Relaxed structures: YNbO4

Films of YNbO4 with (101) faces were cut to different thicknesses. Each has the bulk's composition, and bare surfaces. The in-plane lattice was held at the bulk's, and all atoms relaxed.

The (101) surface of YNbO4 (I41/a), 4.7 Å film, relaxed in r2SCAN:
12
Lattice="6.6078 0.0069 0 -2.0495 4.777 0 0 0 16.6966" pbc="T T F"
O 3.288 2.609 6.335
O -0.407 1.793 6.625
Y 1.198 3.191 6.872
Nb 4.6 2.108 7.507
O -0.646 4.275 7.539
O 4.148 0.269 7.917
O 1.657 2.222 8.78
Nb 1.206 0.383 9.189
O 4.401 2.992 9.158
Y 2.558 4.077 9.824
O 6.212 0.698 10.071
O 0.468 4.659 10.361

The (101) surface of YNbO4 (I41/a), 4.7 Å film, relaxed in PBEsol:
12
Lattice="6.5573 0 0 -2.0388 4.752 0 0 0 16.6966" pbc="T T F"
O 3.333 2.629 6.35
O -0.347 1.717 6.652
Y 1.228 3.148 6.89
Nb 4.631 2.147 7.533
O -0.663 4.145 7.508
O 4.101 0.299 7.931
O 1.658 2.172 8.766
Nb 1.127 0.323 9.164
O 4.382 3.078 9.188
Y 2.492 4.075 9.807
O 6.105 0.753 10.044
O 0.386 4.593 10.346

The (101) surface of YNbO4 (I41/a), 9.3 Å film, relaxed in r2SCAN:
24
Lattice="6.6078 0.0069 0 -2.0495 4.777 0 0 0 21.3674" pbc="T T F"
O 3.528 2.442 6.396
Y 1.379 3.088 6.89
O -0.171 1.499 7.017
O -0.639 4.051 7.272
Nb 4.718 1.901 7.677
O 4.121 0.112 7.979
O 1.932 2.034 8.658
Nb 1.126 0.312 8.8
O 4.493 2.986 9.261
O 6.126 0.804 9.702
O 0.193 4.225 10.001
Y 2.506 3.893 10.136
Y -0.806 2.493 11.232
O 1.507 2.161 11.366
O 4.232 0.812 11.665
O 3.815 3.407 12.107
Nb 2.624 1.296 12.568
O -0.231 4.352 12.709
O -0.371 1.497 13.388
Nb 3.59 4.492 13.691
O 2.339 2.335 14.095
O 3.92 0.11 14.35
Y 0.321 3.298 14.477
O 4.781 3.951 14.971

The (101) surface of YNbO4 (I41/a), 9.3 Å film, relaxed in PBEsol:
24
Lattice="6.5573 0 0 -2.0388 4.752 0 0 0 21.3674" pbc="T T F"
O 3.559 2.362 6.434
Y 1.427 3.004 6.927
O -0.079 1.37 7.049
O -0.625 3.873 7.3
Nb 4.761 1.857 7.714
O 4.119 0.064 7.985
O 1.937 1.966 8.691
Nb 1.09 0.255 8.778
O 4.457 2.979 9.276
O 6.056 0.811 9.683
O 0.193 4.19 9.994
Y 2.474 3.858 10.136
Y -0.793 2.49 11.231
O 1.487 2.157 11.373
O 4.221 0.785 11.685
O 3.781 3.369 12.092
Nb 2.629 1.341 12.589
O -0.257 4.382 12.676
O -0.399 1.532 13.382
Nb 3.477 4.491 13.653
O 2.306 2.475 14.067
O 3.799 0.226 14.319
Y 0.254 3.344 14.44
O 4.679 3.986 14.933

The (101) surface of YNbO4 (I41/a), 9.3 Å film, relaxed in HSE06:
24
Lattice="6.6029 0.0107 0 -2.0452 4.767 0 0 0 21.3674" pbc="T T F"
O 3.475 2.46 6.401
Y 1.338 3.108 6.899
O -0.25 1.584 6.997
O -0.63 4.167 7.259
Nb 4.653 1.904 7.67
O 4.104 0.125 7.988
O 1.905 2.05 8.66
Nb 1.131 0.328 8.822
O 4.491 2.995 9.244
O 6.122 0.803 9.708
O 0.193 4.216 10.001
Y 2.51 3.896 10.141
Y -0.807 2.479 11.226
O 1.51 2.159 11.366
O 4.229 0.815 11.66
O 3.815 3.391 12.124
Nb 2.617 1.28 12.546
O -0.202 4.325 12.708
O -0.356 1.483 13.38
Nb 3.652 4.482 13.698
O 2.332 2.208 14.109
O 3.998 0.024 14.37
Y 0.365 3.267 14.469
O 4.83 3.926 14.966

The (101) surface of YNbO4 (I41/a), 14.0 Å film, relaxed in r2SCAN:
36
Lattice="6.6078 0.0069 0 -2.0495 4.777 0 0 0 26.0382" pbc="T T F"
O 3.57 2.364 6.367
Y 1.422 3.004 6.845
O -0.142 1.435 6.964
O -0.578 3.998 7.265
Nb 4.758 1.812 7.647
O 4.156 0.024 7.947
O 1.969 1.958 8.617
Nb 1.174 0.233 8.797
O 4.55 2.911 9.221
O 6.154 0.732 9.658
O 0.232 4.168 10.036
Y 2.557 3.792 10.084
Y -0.744 2.41 11.236
O 1.576 2.02 11.283
O 4.264 0.691 11.692
O 3.859 3.357 11.972
Nb 2.592 1.08 12.509
O -0.17 4.164 12.792
O -0.185 1.34 13.246
Nb 3.661 4.431 13.529
O 2.394 2.154 14.066
O 4.039 0.043 14.346
Y 0.389 3.094 14.802
O 4.677 3.49 14.755
O 6.021 1.343 16.002
Y 3.696 1.719 15.954
O 0.099 4.779 16.38
O 1.703 2.6 16.817
Nb 0.52 0.494 17.241
O 4.284 3.553 17.421
O 4.147 0.71 18.091
Nb 1.495 3.699 18.391
O 0.223 1.506 18.774
O -0.213 4.069 19.075
Y 4.831 2.507 19.193
O 2.682 3.146 19.672

The (101) surface of YNbO4 (I41/a), 14.0 Å film, relaxed in PBEsol:
36
Lattice="6.5573 0 0 -2.0388 4.752 0 0 0 26.0382" pbc="T T F"
O 3.636 2.253 6.419
Y 1.5 2.886 6.896
O -0.013 1.259 7.023
O -0.54 3.768 7.306
Nb 4.834 1.737 7.702
O 2.14 4.698 7.962
O 2.003 1.856 8.664
Nb 1.155 0.145 8.778
O 4.533 2.876 9.25
O 6.104 0.711 9.652
O 0.245 4.112 10.04
Y 2.541 3.73 10.098
Y -0.722 2.382 11.247
O 1.569 1.991 11.302
O 4.268 0.64 11.707
O 3.836 3.286 11.974
Nb 2.6 1.075 12.529
O -0.172 4.14 12.784
O -0.186 1.333 13.254
Nb 3.599 4.399 13.509
O 2.364 2.187 14.065
O 3.971 0.081 14.331
O 4.63 3.482 14.736
Y 0.364 3.091 14.791
Y 3.658 1.743 15.94
O 5.955 1.361 15.998
O 2.134 0.01 16.387
O 1.666 2.597 16.788
Nb 0.526 0.577 17.26
O 4.197 3.617 17.374
O 4.06 0.775 18.076
Nb 1.366 3.736 18.336
O 0.181 1.705 18.732
O -0.345 4.214 19.015
Y 4.699 2.587 19.142
O 2.563 3.22 19.619

The (101) surface of YNbO4 (I41/a), 14.0 Å film, relaxed in HSE06:
36
Lattice="6.6029 0.0107 0 -2.0452 4.767 0 0 0 26.0382" pbc="T T F"
O 3.478 2.387 6.364
O -0.269 1.557 6.91
Y 1.354 3.031 6.854
O -0.579 4.159 7.253
Nb 4.658 1.819 7.628
O 4.127 0.038 7.959
O 1.927 1.983 8.624
Nb 1.184 0.249 8.841
O 4.544 2.921 9.195
O 6.148 0.731 9.671
O 0.239 4.138 10.039
Y 2.565 3.786 10.086
Y -0.738 2.393 11.236
O 1.589 1.996 11.294
O 4.26 0.686 11.7
O 3.864 3.351 11.973
Nb 2.6 1.077 12.521
O -0.154 4.163 12.794
O -0.197 1.331 13.244
Nb 3.651 4.428 13.517
O 2.388 2.153 14.065
O 4.036 0.051 14.338
O 4.662 3.508 14.744
Y 0.386 3.1 14.803
O 6.012 1.367 15.999
Y 3.687 1.719 15.952
O 2.148 0.006 16.368
O 1.708 2.583 16.843
Nb 0.509 0.477 17.197
O 4.324 3.522 17.414
O 4.169 0.699 18.079
Nb 1.593 3.686 18.41
O 0.228 1.334 18.785
O -0.083 3.937 19.129
Y 4.897 2.473 19.184
O 2.773 3.118 19.674
